Relaxed structures: TaNb3As2P2

Biaxial strain was applied to TaNb3As2P2 in the (010) plane. Positive strain is tensile. Indices refer to the conventional cell of the ordered crystal (Cm). The atoms and the rest of the lattice relaxed, so that the only stress is the imposed one.

TaNb3As2P2 (Cm), relaxed in PBEsol (VASP):
{"group": "Cm", "cell": {"a": 11.935, "b": 3.376, "c": 6.755, "beta": 106.47}, "sites": [["As", "2a", 0.167, 0, 0.8343], ["As", "2a", 0.4215, 0.5, 0.4598], ["Nb", "2a", 0.2493, 0.5, 0.6201], ["Nb", "2a", 0.2501, 0.5, 0.1292], ["Nb", "2a", 0.4964, 0, 0.7591], ["P", "2a", 0.1683, 0, 0.333], ["P", "2a", 0.414, 0.5, 0.9588], ["Ta", "2a", 0.0027, 0.5, 0.2404]]}

TaNb3As2P2 (Cm), +0.75% biaxial strain in the (010) plane, relaxed in PBEsol (VASP):
{"group": "Cm", "cell": {"a": 12.025, "b": 3.352, "c": 6.806, "beta": 106.47}, "sites": [["As", "2a", 0.167, 0, 0.8343], ["As", "2a", 0.4211, 0.5, 0.4595], ["Nb", "2a", 0.2497, 0.5, 0.6202], ["Nb", "2a", 0.2505, 0.5, 0.1295], ["Nb", "2a", 0.4963, 0, 0.7593], ["P", "2a", 0.1684, 0, 0.3329], ["P", "2a", 0.4137, 0.5, 0.9588], ["Ta", "2a", 0.0027, 0.5, 0.2402]]}

TaNb3As2P2 (Cm), +1.5% biaxial strain in the (010) plane, relaxed in PBEsol (VASP):
{"group": "Cm", "cell": {"a": 12.114, "b": 3.329, "c": 6.856, "beta": 106.47}, "sites": [["As", "2a", 0.167, 0, 0.8343], ["As", "2a", 0.4207, 0.5, 0.4592], ["Nb", "2a", 0.2501, 0.5, 0.6202], ["Nb", "2a", 0.251, 0.5, 0.1298], ["Nb", "2a", 0.4963, 0, 0.7593], ["P", "2a", 0.1684, 0, 0.3328], ["P", "2a", 0.4133, 0.5, 0.9587], ["Ta", "2a", 0.0028, 0.5, 0.2403]]}

TaNb3As2P2 (Cm), +2.25% biaxial strain in the (010) plane, relaxed in PBEsol (VASP):
{"group": "Cm", "cell": {"a": 12.204, "b": 3.311, "c": 6.907, "beta": 106.47}, "sites": [["As", "2a", 0.167, 0, 0.8343], ["As", "2a", 0.4205, 0.5, 0.459], ["Nb", "2a", 0.2506, 0.5, 0.6202], ["Nb", "2a", 0.2514, 0.5, 0.1303], ["Nb", "2a", 0.496, 0, 0.7596], ["P", "2a", 0.1684, 0, 0.3328], ["P", "2a", 0.413, 0.5, 0.9587], ["Ta", "2a", 0.0026, 0.5, 0.24]]}

TaNb3As2P2 (Cm), +2.25% biaxial strain in the (010) plane, other dimensions held, relaxed in PBEsol (VASP):
{"group": "Cm", "cell": {"a": 12.204, "b": 3.376, "c": 6.907, "beta": 106.47}, "sites": [["As", "2a", 0.1669, 0, 0.8343], ["As", "2a", 0.4208, 0.5, 0.4592], ["Nb", "2a", 0.25, 0.5, 0.6202], ["Nb", "2a", 0.2507, 0.5, 0.1297], ["Nb", "2a", 0.4963, 0, 0.7594], ["P", "2a", 0.1682, 0, 0.3327], ["P", "2a", 0.4138, 0.5, 0.959], ["Ta", "2a", 0.0028, 0.5, 0.2403]]}
